Crystal record: La2RuTiO6 (Fm-3m)

This crystal was modelled from La2FeAlO6 (Fm-3m; itself made from LaAlO3 by substitution) by replacing Fe by Ru, then replacing Al by Ti.

LDA: plane-wave DFT (VASP), gave the structure
SevenNet-l3i5: machine-learned potential, relaxed for itself

Computing times, on virtual CPUs of a shared server
Method | k-points | One run
LDA (VASP) | 7×7×7 | 1.9 min on 1 CPU
SevenNet-l3i5 | n/a | under 1 s on 1 CPU
One run is the wall time to compute the 10-atom cell from scratch, at fixed geometry with those k-points, plus any analysis of its bands, orbitals and charges, which differs between methods.

A machine-learned potential finds that this structure, once disturbed, distorts and gains at least 90 meV per atom.

Cubic, Fm-3m (No. 225), with a = 7.757 Å
O 24e (0, 0, 0.254)
Ti 4b (0, 0, 1/2)
Ru 4a (0, 0, 0)
La 8c (1/4, 1/4, 1/4)

Ti has 6 O at 1.91 Å; Ru has 6 O at 1.97 Å.

Band gap (eV): LDA gives 0.19
Formation energy (eV/atom): LDA gives −3.130, SevenNet-l3i5 gives −2.649
Volume per atom (Å³): LDA gives 11.67, SevenNet-l3i5 gives 12.52
Bulk modulus (GPa): SevenNet-l3i5 gives 191

At 0 K, SevenNet-l3i5 finds it unstable, with imaginary vibration at the zone centre (down to 227i cm⁻¹).